Orthorhombic Mn4Zn3GaGe4 from first principles

Mn4Zn3GaGe4 was built from MnGaGe (I4/mmm) by replacing 75% of the Ga by Zn in an ordered pattern.

Method
r2SCAN: meta-GGA DFT, gave the structure
PBEsol: plane-wave DFT, relaxed for itself
MACE-MPA-0: machine-learned potential, relaxed for itself

Computing times, on virtual CPUs of a shared AMD EPYC server
Method | k-points | One run
r2SCAN | 6×6×6 | 3.3 min on 2 CPUs
PBEsol | 6×6×6 | 2.7 min on 1 CPU
MACE-MPA-0 | n/a | under 1 s on 1 CPU
PBEsol+DMFT (w2dynamics) | 6×8×8 | not given
One run is the wall time to compute the 12-atom cell from scratch, at fixed geometry with those k-points, plus any analysis of its bands, orbitals and charges, which differs between methods. DMFT's k-points and times are for primitive cells, which can have fewer atoms, and one run covers its bands and all the iterations of its loop.

r2SCAN tends to overstate a metal's moments. The formation energy's elemental references include antiferromagnetic fcc Mn. The spins were started parallel, and another order may lie lower.

Structure
The crystal is orthorhombic (Amm2). Its primitive cell in POSCAR format:
Mn4Zn3GaGe4
1.0
3.844 3.844 0
3.8425 -3.8425 0
-1.922 -1.922 -6.0467
Mn Zn Ga Ge
4 3 1 4
Direct
0.2502 0.7497 0.0001
0.7499 0.2503 0.0001
0.7499 0.7497 0.0001
0.2502 0.2503 0.0001
0.3463 0.5 0.6925
0.1531 0 0.3062
0.6527 0.5 0.3054
0.8495 0 0.6991
0.1399 0.5 0.2797
0.6411 0 0.2822
0.3587 0 0.7174
0.8585 0.5 0.7171

Stability
At 0 K, r2SCAN finds no imaginary vibration at the zone centre.

Properties
Property | Method and value
Formation energy (eV/atom) | r2SCAN gives −0.084, PBEsol gives −0.096, MACE-MPA-0 gives −0.083
Spin moment per atom (μB) | r2SCAN gives 0.83, PBEsol gives 0.66
Volume per atom (Å³) | r2SCAN gives 14.89, PBEsol gives 14.24, MACE-MPA-0 gives 14.88
Bulk modulus (GPa) | PBEsol gives 124, MACE-MPA-0 gives 83

It has no band gap in r2SCAN, and the states at the Fermi level are mainly Mn d. Dynamical mean-field theory (PBEsol+DMFT in w2dynamics; U = 6 eV and J = 0.76 eV on Mn d) describes the paramagnet at 600 K. Such results depend on U and J. The paramagnet is a bad metal, in which d electrons of Mn scatter too strongly to form quasiparticles, so it has no mass enhancement. It has unscreened d moments of up to 2.4 μB.